Relaxed structures: SnSe2

In a sheet of SnSe2, every Sn atom was replaced by Ti, V or Hf. Each began in the structure of SnSe2, and the atoms and the in-plane lattice relaxed within its symmetry.

A sheet of VSe2, held on the lattice of SnSe2, spin-polarized, relaxed in PBE (GPAW):
3
Lattice="3.8621 0 0 -1.931 3.3446 0 0 0 16.128" pbc="T T F"
Se 1.931 1.115 6.738
V 0 0 8.064
Se 0 2.23 9.39
